Crystal record: LaScZnIn (P42/mmc)

LaScZnIn was built from YScZnIn (F-43m) by rearranging the Sc and Y atoms into a pattern of space group P42/mmc, then replacing Y by La.

r2SCAN: meta-GGA DFT (our DFT code), gave the structure
HSE06: hybrid DFT (our DFT code), relaxed for itself
PBEsol: plane-wave DFT (our DFT code), relaxed for itself
PBEsol+SOC: plane-wave DFT (VASP), at the r2SCAN geometry

Computing times, on virtual CPUs of a shared AMD EPYC server
Method | k-points | One run
r2SCAN (our DFT code) | 7×7×5 | 52 s on 1 CPU
PBEsol (our DFT code) | 7×7×5 | 32 s on 1 CPU
PBEsol+SOC (VASP) | 7×7×5 | not given
TM (VASP) | 7×7×5 | not given
HSE06 (our DFT code) | 6×6×4 | 92 s on 4 CPUs
HISS (our DFT code) | 6×6×4 | 1.9 min on 4 CPUs
One run is the wall time to compute the 8-atom cell from scratch, at fixed geometry with those k-points, plus any analysis of its bands, orbitals and charges, which differs between methods.

A machine-learned potential finds that this structure, once disturbed, distorts and gains at least 19 meV per atom. HSE06 tends to make a metal's bands too wide and its moments too large, so a GGA is often nearer to measurement. The density of states is a broadened average over interpolated bands, and can be 20% or more from the value at the Fermi level itself.

The crystal is tetragonal (P42/mmc). Its primitive cell in POSCAR format:
LaScZnIn
1.0
3.6793 0 -3.6793
-3.6793 0 -3.6793
0 7.4726 0
Sc La Zn In
2 2 2 2
Direct
0 0 0.5
0 0 0
0.5 0.5 0
0.5 0.5 0.5
0 0.5 0.75
0.5 0 0.25
0 0.5 0.25
0.5 0 0.75

Property | Method and value
Formation energy (eV/atom) | r2SCAN gives −0.335, HSE06 gives −0.340, PBEsol gives −0.282
Volume per atom (Å³) | r2SCAN gives 25.29, HSE06 gives 25.50, PBEsol gives 24.24
Bulk modulus (GPa) | r2SCAN gives 56, HSE06 gives 57, PBEsol gives 58
Density of states within 0.4 eV of E_F (states/eV per atom) | r2SCAN gives 0.83, HSE06 gives 0.67, PBEsol gives 0.91, PBEsol+SOC gives 0.93
Shear modulus (GPa) | r2SCAN gives 21, PBEsol gives 17
Debye temperature from elasticity (K) | r2SCAN gives 214, PBEsol gives 189

It has no band gap in r2SCAN, and the states at the Fermi level are mainly Sc d and La d. It has none in HSE06 or HISS either.

At 0 K, PBEsol finds a vibration that is very soft or unstable, though HSE06 finds no imaginary vibration at the zone centre.